Tl2PbMo2O8 (R-3m)

The starting structure is a calculated one from the Materials Cloud three-dimensional crystals database, as copied in the data set Massive Atomic Diversity.

r2SCAN: meta-GGA DFT (VASP), gave the structure
HSE06: hybrid DFT (VASP), at the r2SCAN geometry
PBEsol: plane-wave DFT (Quantum ESPRESSO), relaxed for itself
MACE-MPA-0: machine-learned potential, relaxed for itself

Computing times, on virtual CPUs of a shared Intel Xeon server
Method | k-points | One run
r2SCAN (VASP) | 5×5×5 | not given
r2SCAN (GPAW) | 5×5×5 | 36 min on 8 CPUs
PBEsol (Quantum ESPRESSO) | 5×5×5 | not given
OFR2 (VASP) | 5×5×5 | not given
revTPSS (VASP) | 5×5×5 | not given
HSE06 (VASP) | 3×3×3 | not given
HSE03 (VASP) | 3×3×3 | not given
MACE-MPA-0 | n/a | under 1 s on 1 CPU
One run is the wall time to compute the 13-atom cell from scratch, at fixed geometry with those k-points, plus any analysis of its bands, orbitals and charges, which differs between methods.

A machine-learned potential finds that this structure, once disturbed, distorts and gains at least 14 meV per atom. Spin-orbit coupling is left out of the properties listed below, though the crystal holds Pb and Tl.

data_Tl2PbMo2O8
_symmetry_space_group_name_H-M 'R-3m'
_symmetry_Int_Tables_number 166
_cell_length_a 6.053
_cell_length_b 6.053
_cell_length_c 21.57
_cell_angle_alpha 90
_cell_angle_beta 90
_cell_angle_gamma 120
loop_
_atom_site_label
_atom_site_fract_x
_atom_site_fract_y
_atom_site_fract_z
O1 0 0 0.3139
O2 0.1718 0.3436 0.0875
Mo1 0 0 0.395
Tl1 0 0 0.1917
Pb1 0 0 0

Mo has 4 O at 1.75 to 1.78 Å; Pb has 6 O at 2.61 Å.

At 0 K, MACE-MPA-0 finds it unstable against strain.

Method | Band gap (eV) | Formation energy (eV/atom) | Volume per atom (Å³)
r2SCAN | 3.57 | −1.827 | 17.55
HSE06 | 4.29 | n/a | n/a
PBEsol | 3.15 | −1.674 | 17.16
MACE-MPA-0 | n/a | n/a | 18.95

In r2SCAN the gap is nearly direct; the valence edge is mainly O p and Tl s; the conduction edge is mainly Mo d.